Relaxed structures: GaAl4N5

In GaAl4N5, one Ga atom in 4 was replaced by Hg or Pb. All runs used one cell of 40 atoms, in which the atoms and the lattice relaxed.

GaAl4N5 (I4/m), relaxed in r2SCAN+rVV10 (our DFT code):
{"group": "I4/m", "cell": {"a": 6.443, "c": 4.071}, "sites": [["Al", "8h", 0.1015, 0.3008, 0], ["Ga", "2b", 0, 0, 0.5], ["N", "2a", 0, 0, 0], ["N", "8h", 0.1036, 0.3054, 0.5]]}

Hg substituting for Ga in GaAl4N5 (I4/m), 1 in 4, spin-polarized, relaxed in r2SCAN (our DFT code):
{"group": "I4/m", "cell": {"a": 9.239, "c": 8.183}, "sites": [["Al", "8h", 0.0961, 0.7036, 0.5], ["Al", "8h", 0.0983, 0.6994, 0], ["Al", "16i", 0.1016, 0.2042, 0.2496], ["Ga", "2b", 0, 0, 0.5], ["Ga", "4d", 0, 0.5, 0.25], ["Hg", "2a", 0, 0, 0], ["N", "4c", 0, 0.5, 0], ["N", "4e", 0, 0, 0.2613], ["N", "8h", 0.0992, 0.2053, 0.5], ["N", "8h", 0.1094, 0.2189, 0], ["N", "16i", 0.0992, 0.7059, 0.2475]]}

Hg substituting for Ga in GaAl4N5 (I4/m), 1 in 4, spin-polarized, relaxed in PBEsol (VASP):
{"group": "I4/m", "cell": {"a": 9.25, "c": 8.199}, "sites": [["Al", "8h", 0.0957, 0.7037, 0.5], ["Al", "8h", 0.0981, 0.6998, 0], ["Al", "16i", 0.1015, 0.2041, 0.2497], ["Ga", "2b", 0, 0, 0.5], ["Ga", "4d", 0, 0.5, 0.25], ["Hg", "2a", 0, 0, 0], ["N", "4c", 0, 0.5, 0], ["N", "4e", 0, 0, 0.2624], ["N", "8h", 0.0996, 0.2055, 0.5], ["N", "8h", 0.1096, 0.2189, 0], ["N", "16i", 0.0992, 0.706, 0.2476]]}

Hg substituting for Ga in GaAl4N5 (I4/m), 1 in 4, spin-polarized, relaxed in r2SCAN+rVV10 (our DFT code):
{"group": "I4/m", "cell": {"a": 9.228, "c": 8.175}, "sites": [["Al", "8h", 0.0961, 0.7036, 0.5], ["Al", "8h", 0.0983, 0.6994, 0], ["Al", "16i", 0.1016, 0.2042, 0.2496], ["Ga", "2b", 0, 0, 0.5], ["Ga", "4d", 0, 0.5, 0.25], ["Hg", "2a", 0, 0, 0], ["N", "4c", 0, 0.5, 0], ["N", "4e", 0, 0, 0.2611], ["N", "8h", 0.0992, 0.2052, 0.5], ["N", "8h", 0.1094, 0.2187, 0], ["N", "16i", 0.0992, 0.7058, 0.2476]]}

Pb substituting for Ga in GaAl4N5 (I4/m), 1 in 4, spin-polarized, relaxed in r2SCAN (our DFT code):
{"group": "I4/m", "cell": {"a": 9.262, "c": 8.258}, "sites": [["Al", "8h", 0.0965, 0.7033, 0.5], ["Al", "8h", 0.0982, 0.6964, 0], ["Al", "16i", 0.1019, 0.2054, 0.2537], ["Ga", "2b", 0, 0, 0.5], ["Ga", "4d", 0, 0.5, 0.25], ["N", "4c", 0, 0.5, 0], ["N", "4e", 0, 0, 0.2693], ["N", "8h", 0.1004, 0.2089, 0.5], ["N", "8h", 0.1086, 0.2194, 0], ["N", "16i", 0.0991, 0.7058, 0.2481], ["Pb", "2a", 0, 0, 0]]}

Pb substituting for Ga in GaAl4N5 (I4/m), 1 in 4, spin-polarized, relaxed in PBEsol (VASP):
{"group": "I4/m", "cell": {"a": 9.277, "c": 8.264}, "sites": [["Al", "8h", 0.0962, 0.7037, 0.5], ["Al", "8h", 0.0979, 0.6967, 0], ["Al", "16i", 0.1019, 0.2055, 0.2536], ["Ga", "2b", 0, 0, 0.5], ["Ga", "4d", 0, 0.5, 0.25], ["N", "4c", 0, 0.5, 0], ["N", "4e", 0, 0, 0.2688], ["N", "8h", 0.101, 0.2091, 0.5], ["N", "8h", 0.1082, 0.2191, 0], ["N", "16i", 0.0992, 0.7059, 0.2483], ["Pb", "2a", 0, 0, 0]]}

Pb substituting for Ga in GaAl4N5 (I4/m), 1 in 4, spin-polarized, relaxed in r2SCAN+rVV10 (our DFT code):
{"group": "I4/m", "cell": {"a": 9.252, "c": 8.25}, "sites": [["Al", "8h", 0.0965, 0.7034, 0.5], ["Al", "8h", 0.0982, 0.6965, 0], ["Al", "16i", 0.1019, 0.2053, 0.2536], ["Ga", "2b", 0, 0, 0.5], ["Ga", "4d", 0, 0.5, 0.25], ["N", "4c", 0, 0.5, 0], ["N", "4e", 0, 0, 0.2692], ["N", "8h", 0.1005, 0.2088, 0.5], ["N", "8h", 0.1087, 0.2193, 0], ["N", "16i", 0.0991, 0.7057, 0.2481], ["Pb", "2a", 0, 0, 0]]}
